Relaxed structures: Pb3ZrTi2O9

In Pb3ZrTi2O9, every Ti atom was replaced by Nb, Sn or Hf. Each began in the structure of Pb3ZrTi2O9, and the atoms and the lattice relaxed within its symmetry.

Pb3ZrSn2O9 (Cm), held on the lattice of Pb3ZrTi2O9, relaxed in PBEsol:
{"group": "Cm", "cell": {"a": 10.107, "b": 5.6, "c": 6.974, "beta": 92.77}, "sites": [["O", "2a", 0.0156, 0.5, 0.9867], ["O", "2a", 0.1797, 0, 0.3227], ["O", "2a", 0.3321, 0.5, 0.6342], ["O", "4b", 0.071, 0.2518, 0.6747], ["O", "4b", 0.2498, 0.2465, 0.9931], ["O", "4b", 0.4181, 0.2547, 0.3325], ["Pb", "2a", 0.0431, 0, 0.9783], ["Pb", "2a", 0.2101, 0.5, 0.3123], ["Pb", "2a", 0.3677, 0, 0.6346], ["Sn", "2a", 0.0212, 0, 0.4835], ["Sn", "2a", 0.1838, 0.5, 0.8138], ["Zr", "2a", 0.359, 0, 0.1433]]}
